Orthorhombic Sc4Fe4Ge7 from first principles

The starting structure is that of Sc4Mn4Si7 (I4/mmm), with Mn replaced by Fe, and Si replaced by Ge.

Method
VASP relaxed the atoms and the lattice in PBE, with PBE PAW potentials (Sc_sv, Fe_pv, Ge_d), a 520 eV cutoff, Gaussian smearing of 0.1 eV and 5×5×5 k-points along the computed cell's own vectors. The spins are collinear and spin–orbit coupling is left out, so no moment has an orbital part. An atom's moment is the part within a sphere round it, so the atoms' moments needn't add up to the cell's. In a test, such moments on V to Ni lay typically 0.2 to 0.4 μB from measured ordered moments. In a test, a search of spin orders like the one below ended with antiparallel spins for three in four known antiferromagnets, and with parallel ones for seven in eight ferromagnets.

Computing times, on virtual CPUs of a shared Intel Xeon server
Method | k-points | Work | Runs | Total CPU time
PBE (VASP) | 5×5×5 | 1 cell of 30 atoms, relaxed | 6 | 20 h
A total includes any relaxation, mostly from another method's geometry, and further runs for band edges, spin states, other properties or references, whose cells and meshes can differ.

To within 0.02 Å, the relaxed crystal has the higher symmetry I4/mmm. In a test of crystals so near a higher symmetry, about one in twenty had stopped over 1 meV per atom short of its minimum. The PBE formation energy is against the pure elements, each relaxed by the same method, and has no fitted corrections. In a test on known compounds, such values lay typically 0.05 eV per atom from measured enthalpies, and over 0.18 in one case of ten. It doesn't show whether the crystal is stable against other compounds.

Structure
The crystal is orthorhombic (Fmmm). Its 30-atom cell in JSON:
{"lattice_angstrom": [[0.0, 0.0, -5.1783], [6.7154, -6.7154, -2.5891], [-6.7263, -6.7263, 2.5891]], "species": ["Sc", "Sc", "Sc", "Sc", "Sc", "Sc", "Sc", "Sc", "Fe", "Fe", "Fe", "Fe", "Fe", "Fe", "Fe", "Fe", "Ge", "Ge", "Ge", "Ge", "Ge", "Ge", "Ge", "Ge", "Ge", "Ge", "Ge", "Ge", "Ge", "Ge"], "fractional": [[0.8055, 0.1947, 0.8058], [0.1945, 0.8053, 0.1942], [0.0003, 0.8053, 0.8058], [0.9997, 0.1947, 0.1942], [0.6393, 0.0, 0.2785], [0.3607, 0.0, 0.7215], [0.3606, 0.2788, 0.0], [0.6394, 0.7212, 0.0], [0.6018, 0.5, 0.2037], [0.3982, 0.5, 0.7963], [0.8982, 0.5, 0.7963], [0.3986, 0.2029, 0.5], [0.1018, 0.5, 0.2037], [0.6014, 0.7971, 0.5], [0.1014, 0.7971, 0.5], [0.8986, 0.2029, 0.5], [0.5934, 0.4071, 0.5938], [0.4066, 0.5929, 0.4062], [0.0005, 0.5929, 0.5938], [0.9995, 0.4071, 0.4062], [0.75, 0.0, 0.0], [0.25, 0.0, 0.0], [0.7881, 0.7118, 0.2881], [0.2119, 0.2882, 0.7119], [0.5, 0.2882, 0.2881], [0.5, 0.7118, 0.7119], [0.7944, 0.0, 0.5889], [0.2056, 0.0, 0.4111], [0.2062, 0.5876, 0.0], [0.7938, 0.4124, 0.0]]}

Spin moments in μB, in the same order of atoms:
PBE: −0.06 0.00 0.00 −0.06 0.00 0.00 −0.07 −0.05 1.42 1.42 1.42 1.56 1.42 −1.50 −1.50 1.56 −0.05 0.00 0.00 −0.05 0.00 0.00 0.00 −0.06 −0.06 0.00 0.00 0.00 −0.04 −0.04

Results
Property | Method and value
Net spin moment of the 30-atom cell | PBE gives 5.10 μB
Formation energy | PBE gives −0.562 eV/atom
Volume | PBE gives 15.59 Å³ per atom

In PBE the state given has antiparallel spins that don't cancel, and no gap or one of under 0.1 eV. Its spins started with sizes of 3 μB on Fe. The crystal was first relaxed from a start with parallel spins, and two other patterns of signs were then tried at that geometry. The lower lay 3 meV per atom of Fe below the first state, so it was relaxed in its turn and is the one given. The first had parallel spins, with a net moment of 10.60 μB for this cell. So small a difference leaves the true order open. The relaxation kept the symmetry of the atoms and their starting spins. Any distortions of under 0.02 Å were then averaged out. The crystal started in the space group I4/mmm and ended in Fmmm. That change may belong to this one state at 0 K, and need not be seen in a sample.